Tetragonal CaMgPb2P4 from first principles

This crystal was built from MgSiP2 (I-42d) by replacing Si by Pb, then making a 1 + 1 superlattice of Mg and Ca (001) planes.

How was it computed?
HSE06: hybrid DFT (VASP), gave the structure
r2SCAN: meta-GGA DFT (VASP), relaxed for itself
PET-OMAD-S+D3(BJ): machine-learned potential, relaxed for itself

Computing times, on virtual CPUs of a shared Intel Xeon server
Method | k-points | One run
HSE06 (VASP) | 3×3×3 | not given
r2SCAN (VASP) | 5×5×5 | not given
rSCAN (VASP) | 5×5×5 | not given
TASK (GPAW) | 5×5×5 | 8 min on 2 CPUs
PBE0 (VASP) | 3×3×3 | not given
PET-OMAD-S+D3(BJ) | n/a | under 1 s on 1 CPU
One run is the wall time to compute the 8-atom cell from scratch, at fixed geometry with those k-points, plus any analysis of its bands, orbitals and charges, which differs between methods. Semilocal runs correct the energies, forces and stresses of HSE06 (VASP) for a coarse k-mesh, and a single run's time leaves them out.

Spin-orbit coupling is left out of the properties listed below, though the crystal holds Pb. The formation energy's elemental references include orthorhombic P. The HSE06 k-mesh is coarse, which can put its gap about 0.05 eV off.

Where are the atoms?
The crystal is tetragonal (I-4). Its primitive cell in extended XYZ format, in Å:
8
Lattice="6.2165 0 0 0 6.2165 0 3.1083 3.1083 5.885" pbc="T T T"
Ca 6.217 3.108 2.942
Mg 0 0 0
Pb 3.108 6.217 2.942
Pb 3.108 3.108 0
P 4.561 4.738 4.501
P 1.629 4.764 1.384
P 7.872 7.695 4.501
P 4.587 1.453 1.384

What is known of its stability?
At 0 K, PET-OMAD-S+D3(BJ) finds no imaginary vibration in a supercell of 64 atoms.

What does the calculation predict?
Method | Band gap (eV) | Formation energy (eV/atom) | Volume per atom (Å³) | Bulk modulus (GPa)
HSE06 | 1.16 | −0.208 | 28.43 | n/a
r2SCAN | 0.77 | −0.266 | 28.66 | n/a
PET-OMAD-S+D3(BJ) | n/a | −0.040 | 27.23 | 49

In HSE06 the gap is direct; the valence edge is mainly P p; the conduction edge is mainly P s, P p and Pb s. PBE0 typically makes a semiconductor's gap 0.5 eV too wide. The hybrid PBE0 in the program VASP disagrees on the band gap, giving 1.74 eV. LDA in the program Quantum ESPRESSO disagrees on the band gap, giving 0.41 eV.